Relaxed structures: MgGaAlO4

In MgGaAlO4, one Mg atom in 4 was replaced by Na, Sb or Bi. All runs used one cell of 28 atoms, in which the atoms and the lattice relaxed.

Na substituting for Mg in MgGaAlO4 (Imma), 1 in 4, spin-polarized, relaxed in PBE (VASP):
28
Lattice="0 -5.8621 0 5.9646 0 0 0 0 8.4123" pbc="T T T"
Ga 0.014 0 0.025
Ga 2.968 0 0.025
O 4.473 -4.513 0.142
O 4.473 -1.349 0.142
Mg 1.491 -2.931 1.061
O 3.165 0 2.04
O 5.782 0 2.04
Al 4.473 -4.379 2.071
O 3.151 -2.931 2.119
O 5.796 -2.931 2.119
Al 4.473 -1.483 2.071
Mg 1.491 0 3.162
O 4.473 -4.2 3.962
O 4.473 -1.662 3.962
Ga 0.017 -2.931 4.18
Ga 2.966 -2.931 4.18
O 1.491 -4.284 4.363
O 1.491 -1.578 4.363
Na 4.473 0 5.294
O 0.181 -2.931 6.246
O 2.802 -2.931 6.246
Al 1.491 -4.367 6.335
Al 1.491 -1.495 6.335
O 0.289 0 6.467
O 2.693 0 6.467
Mg 4.473 -2.931 7.35
O 1.491 -4.487 8.297
O 1.491 -1.375 8.297

Sb substituting for Mg in MgGaAlO4 (Imma), 1 in 4, spin-polarized, relaxed in PBE (VASP):
28
Lattice="0 -5.8352 0 6.0512 0 0 0 0 8.5589" pbc="T T T"
O 4.538 -4.491 0.137
O 4.538 -1.345 0.137
Ga 0.033 0 0.078
Ga 2.993 0 0.078
Mg 1.513 -2.918 1.092
O 3.208 0 2.05
O 5.869 0 2.05
Al 4.538 -4.355 2.064
O 3.197 -2.918 2.147
O 5.88 -2.918 2.147
Al 4.538 -1.48 2.064
Mg 1.513 0 3.185
O 4.538 -4.224 3.948
O 4.538 -1.611 3.948
Ga 0.015 -2.918 4.217
Ga 3.011 -2.918 4.217
O 1.513 -4.272 4.439
O 1.513 -1.563 4.439
Sb 4.538 0 5.6
O 0.21 -2.918 6.349
O 2.816 -2.918 6.349
Al 1.513 -4.323 6.478
Al 1.513 -1.512 6.478
O 0.336 0 6.622
O 2.69 0 6.622
Mg 4.538 -2.918 7.424
O 1.513 -4.466 8.454
O 1.513 -1.369 8.454

Bi substituting for Mg in MgGaAlO4 (Imma), 1 in 4, spin-polarized, relaxed in PBE (VASP):
28
Lattice="0 -5.8717 0 6.0603 0 0 0 0 8.6104" pbc="T T T"
O 4.545 -4.527 0.138
O 4.545 -1.345 0.138
Ga 0.036 0 0.084
Ga 2.994 0 0.084
Mg 1.515 -2.936 1.087
Al 4.545 -4.378 2.058
O 3.204 -2.936 2.139
O 5.886 -2.936 2.139
Al 4.545 -1.494 2.058
O 3.218 0 2.064
O 5.873 0 2.064
Mg 1.515 0 3.199
O 4.545 -4.221 3.948
O 4.545 -1.651 3.948
Ga 0.034 -2.936 4.224
Ga 2.996 -2.936 4.224
O 1.515 -4.309 4.481
O 1.515 -1.563 4.481
Bi 4.545 0 5.521
O 0.203 -2.936 6.413
O 2.827 -2.936 6.413
Al 1.515 -4.35 6.546
Al 1.515 -1.521 6.546
O 0.338 0 6.691
O 2.692 0 6.691
Mg 4.545 -2.936 7.521
O 1.515 -4.496 8.515
O 1.515 -1.376 8.515
